Relaxed structures: AlP

Biaxial strain was applied to AlP in the (110) plane. Positive strain is tensile. The atoms and the rest of the lattice relaxed, so that the only stress is the imposed one.

AlP (F-43m), -1.6% biaxial strain in the (110) plane, relaxed in PBEsol (VASP):
{"group": "Imm2", "cell": {"a": 3.807, "b": 3.912, "c": 5.383}, "sites": [["Al", "2a", 0, 0, 0.9977], ["P", "2b", 0, 0.5, 0.7523]]}

AlP (F-43m), -1.6% biaxial strain in the (110) plane, relaxed in WC (GPAW):
{"group": "Imm2", "cell": {"a": 3.808, "b": 3.914, "c": 5.385}, "sites": [["Al", "2a", 0, 0, 0.0023], ["P", "2b", 0, 0.5, 0.2477]]}

AlP (F-43m), -1.6% biaxial strain in the (110) plane, relaxed in r2SCAN+D3(BJ) (GPAW):
{"group": "Imm2", "cell": {"a": 3.799, "b": 3.902, "c": 5.372}, "sites": [["Al", "2a", 0, 0, 0.0021], ["P", "2b", 0, 0.5, 0.2479]]}

AlP (F-43m), -1.6% biaxial strain in the (110) plane, relaxed in LDA (CP2K):
{"group": "Imm2", "cell": {"a": 3.777, "b": 3.88, "c": 5.342}, "sites": [["Al", "2a", 0, 0, 0.0021], ["P", "2b", 0, 0.5, 0.2479]]}

AlP (F-43m), -0.8% biaxial strain in the (110) plane, relaxed in PBEsol (VASP):
{"group": "Imm2", "cell": {"a": 3.838, "b": 3.89, "c": 5.427}, "sites": [["Al", "2a", 0, 0, 0.0011], ["P", "2b", 0, 0.5, 0.2489]]}

AlP (F-43m), -0.8% biaxial strain in the (110) plane, relaxed in WC (GPAW):
{"group": "Imm2", "cell": {"a": 3.839, "b": 3.891, "c": 5.429}, "sites": [["Al", "2a", 0, 0, 0.0011], ["P", "2b", 0, 0.5, 0.2489]]}

AlP (F-43m), -0.8% biaxial strain in the (110) plane, relaxed in r2SCAN+D3(BJ) (GPAW):
{"group": "Imm2", "cell": {"a": 3.83, "b": 3.88, "c": 5.416}, "sites": [["Al", "2a", 0, 0, 0.001], ["P", "2b", 0, 0.5, 0.249]]}

AlP (F-43m), -0.8% biaxial strain in the (110) plane, relaxed in LDA (CP2K):
{"group": "Imm2", "cell": {"a": 3.808, "b": 3.859, "c": 5.386}, "sites": [["Al", "2a", 0, 0, 0.001], ["P", "2b", 0, 0.5, 0.249]]}

AlP (F-43m), +0.8% biaxial strain in the (110) plane, relaxed in PBEsol (VASP):
{"group": "Imm2", "cell": {"a": 3.849, "b": 3.9, "c": 5.515}, "sites": [["Al", "2a", 0, 0, 0.001], ["P", "2b", 0, 0.5, 0.249]]}

AlP (F-43m), +0.8% biaxial strain in the (110) plane, relaxed in WC (GPAW):
{"group": "Imm2", "cell": {"a": 3.85, "b": 3.901, "c": 5.517}, "sites": [["Al", "2a", 0, 0, 0.001], ["P", "2b", 0, 0.5, 0.249]]}

AlP (F-43m), +0.8% biaxial strain in the (110) plane, relaxed in r2SCAN+D3(BJ) (GPAW):
{"group": "Imm2", "cell": {"a": 3.842, "b": 3.891, "c": 5.503}, "sites": [["Al", "2a", 0, 0, 0.0009], ["P", "2b", 0, 0.5, 0.2491]]}

AlP (F-43m), +0.8% biaxial strain in the (110) plane, relaxed in LDA (CP2K):
{"group": "Imm2", "cell": {"a": 3.82, "b": 3.87, "c": 5.472}, "sites": [["Al", "2a", 0, 0, 0.0009], ["P", "2b", 0, 0.5, 0.2491]]}

AlP (F-43m), +1.6% biaxial strain in the (110) plane, relaxed in PBEsol (VASP):
{"group": "Imm2", "cell": {"a": 3.83, "b": 3.93, "c": 5.559}, "sites": [["Al", "2a", 0, 0, 0.9982], ["P", "2b", 0, 0.5, 0.7518]]}

AlP (F-43m), +1.6% biaxial strain in the (110) plane, relaxed in WC (GPAW):
{"group": "Imm2", "cell": {"a": 3.831, "b": 3.932, "c": 5.56}, "sites": [["Al", "2a", 0, 0, 0.0018], ["P", "2b", 0, 0.5, 0.2482]]}

AlP (F-43m), +1.6% biaxial strain in the (110) plane, relaxed in r2SCAN+D3(BJ) (GPAW):
{"group": "Imm2", "cell": {"a": 3.825, "b": 3.922, "c": 5.547}, "sites": [["Al", "2a", 0, 0, 0.0017], ["P", "2b", 0, 0.5, 0.2483]]}

AlP (F-43m), +1.6% biaxial strain in the (110) plane, relaxed in LDA (CP2K):
{"group": "Imm2", "cell": {"a": 3.803, "b": 3.9, "c": 5.516}, "sites": [["Al", "2a", 0, 0, 0.0017], ["P", "2b", 0, 0.5, 0.2483]]}

AlP (F-43m), +1.6% biaxial strain in the (110) plane, other dimensions held, relaxed in PBEsol (VASP):
{"group": "Imm2", "cell": {"a": 3.869, "b": 3.93, "c": 5.559}, "sites": [["Al", "2a", 0, 0, 0.9989], ["P", "2b", 0, 0.5, 0.7511]]}

AlP (F-43m), +1.6% biaxial strain in the (110) plane, other dimensions held, relaxed in WC (GPAW):
{"group": "Imm2", "cell": {"a": 3.87, "b": 3.932, "c": 5.56}, "sites": [["Al", "2a", 0, 0, 0.0011], ["P", "2b", 0, 0.5, 0.2489]]}

AlP (F-43m), +1.6% biaxial strain in the (110) plane, other dimensions held, relaxed in r2SCAN+D3(BJ) (GPAW):
{"group": "Imm2", "cell": {"a": 3.86, "b": 3.922, "c": 5.547}, "sites": [["Al", "2a", 0, 0, 0.001], ["P", "2b", 0, 0.5, 0.249]]}

AlP (F-43m), +1.6% biaxial strain in the (110) plane, other dimensions held, relaxed in LDA (CP2K):
{"group": "Imm2", "cell": {"a": 3.839, "b": 3.9, "c": 5.516}, "sites": [["Al", "2a", 0, 0, 0.0011], ["P", "2b", 0, 0.5, 0.2489]]}
